Relaxed structures: NbWMo2S8

Biaxial strain was applied to NbWMo2S8 in the (0001) plane. Positive strain is tensile. The atoms and the rest of the lattice relaxed, so that the only stress is the imposed one.

NbWMo2S8 (P3m1), -1% biaxial strain in the (0001) plane, relaxed in PBE+D3(BJ) (VASP):
{"group": "P3m1", "cell": {"a": 3.154, "c": 24.083}, "sites": [["Mo", "1a", 0, 0, 0.3753], ["Mo", "1c", "2/3", "1/3", 0.625], ["Nb", "1a", 0, 0, 0.8746], ["S", "1a", 0, 0, 0.0598], ["S", "1a", 0, 0, 0.1904], ["S", "1a", 0, 0, 0.5601], ["S", "1a", 0, 0, 0.6898], ["S", "1c", "2/3", "1/3", 0.3105], ["S", "1c", "2/3", "1/3", 0.4402], ["S", "1c", "2/3", "1/3", 0.8075], ["S", "1c", "2/3", "1/3", 0.9417], ["W", "1c", "2/3", "1/3", 0.1251]]}

NbWMo2S8 (P3m1), +1% biaxial strain in the (0001) plane, relaxed in PBE+D3(BJ) (VASP):
{"group": "P3m1", "cell": {"a": 3.218, "c": 23.942}, "sites": [["Mo", "1a", 0, 0, 0.3754], ["Mo", "1c", "2/3", "1/3", 0.6248], ["Nb", "1a", 0, 0, 0.8746], ["S", "1a", 0, 0, 0.0604], ["S", "1a", 0, 0, 0.19], ["S", "1a", 0, 0, 0.5605], ["S", "1a", 0, 0, 0.6892], ["S", "1c", "2/3", "1/3", 0.311], ["S", "1c", "2/3", "1/3", 0.4398], ["S", "1c", "2/3", "1/3", 0.808], ["S", "1c", "2/3", "1/3", 0.9411], ["W", "1c", "2/3", "1/3", 0.1252]]}

NbWMo2S8 (P3m1), +2% biaxial strain in the (0001) plane, relaxed in PBE+D3(BJ) (VASP):
{"group": "P3m1", "cell": {"a": 3.25, "c": 23.876}, "sites": [["Mo", "1a", 0, 0, 0.3754], ["Mo", "1c", "2/3", "1/3", 0.6248], ["Nb", "1a", 0, 0, 0.8746], ["S", "1a", 0, 0, 0.0607], ["S", "1a", 0, 0, 0.1897], ["S", "1a", 0, 0, 0.5607], ["S", "1a", 0, 0, 0.6889], ["S", "1c", "2/3", "1/3", 0.3113], ["S", "1c", "2/3", "1/3", 0.4395], ["S", "1c", "2/3", "1/3", 0.8084], ["S", "1c", "2/3", "1/3", 0.9408], ["W", "1c", "2/3", "1/3", 0.1252]]}

NbWMo2S8 (P3m1), +2% biaxial strain in the (0001) plane, other dimensions held, relaxed in PBE+D3(BJ) (VASP):
{"group": "P3m1", "cell": {"a": 3.25, "c": 24.032}, "sites": [["Mo", "1a", 0, 0, 0.3754], ["Mo", "1c", "2/3", "1/3", 0.6249], ["Nb", "1a", 0, 0, 0.8746], ["S", "1a", 0, 0, 0.061], ["S", "1a", 0, 0, 0.1892], ["S", "1a", 0, 0, 0.5612], ["S", "1a", 0, 0, 0.6887], ["S", "1c", "2/3", "1/3", 0.3116], ["S", "1c", "2/3", "1/3", 0.4392], ["S", "1c", "2/3", "1/3", 0.8087], ["S", "1c", "2/3", "1/3", 0.9405], ["W", "1c", "2/3", "1/3", 0.1251]]}
